Computed properties of LiMnCl3 (R-3)

This crystal was modelled from NaMnCl3 (R-3) by replacing Na by Li.

How was it computed?
Structure relaxed by PBEsol in the program VASP. Also run on that structure: the hybrid r2SCANh (VASP) and SCAN (VASP). Relaxed separately: the machine-learned potential SevenNet-0.

Computing times, on virtual CPUs of a shared Intel Xeon server
Method | k-points | One run
PBEsol (VASP) | 5×5×5 | 4.2 min on 2 CPUs
SCAN (VASP) | 5×5×5 | 23 min on 2 CPUs
r2SCANh (VASP) | 3×3×3 | 4.3 min on 16 CPUs
SevenNet-0 | n/a | under 1 s on 1 CPU
One run is the wall time to compute the 10-atom cell from scratch, at fixed geometry with those k-points, plus any analysis of its bands, orbitals and charges, which differs between methods.

The r2SCANh k-mesh misses a band edge, which was reached by a step of 0.09 eV along the PBEsol bands. The formation energy's elemental references include antiferromagnetic fcc Mn. Bulk LiMnCl3 was computed with parallel spins. At its relaxed geometry under PBEsol, one antiparallel start ends within 15 meV per magnetic atom, so the true order is left open.

Where are the atoms?
{"space_group": "R-3 (No. 148, hexagonal axes)", "abc_angstrom": [6.289, 6.289, 17.312], "angles": [90, 90, 120], "sites": [["Li", "6c", 0, 0, 0.1495], ["Cl", "18f", 0.3568, 0.0152, 0.0824], ["Mn", "6c", 0, 0, 0.3431]]}

Li has 6 Cl at 2.49 to 2.64 Å; Mn has 6 Cl at 2.47 to 2.54 Å.

What does the calculation predict?
Band gap (eV): PBEsol gives 1.91, r2SCANh gives 4.62, SCAN gives 3.19
Formation energy (eV/atom): PBEsol gives −1.373, SevenNet-0 gives −1.436
Spin moment per atom (μB): PBEsol gives 1.00, r2SCANh gives 1.00, SCAN gives 1.00
Volume per atom (Å³): PBEsol gives 19.76, SevenNet-0 gives 21.14
Bulk modulus (GPa): SevenNet-0 gives 18

In PBEsol the valence edge is mainly Mn d and Cl p; the conduction edge is mainly Mn d.

What is known of its stability?
At 0 K, SevenNet-0 finds no imaginary vibration in a supercell of 80 atoms.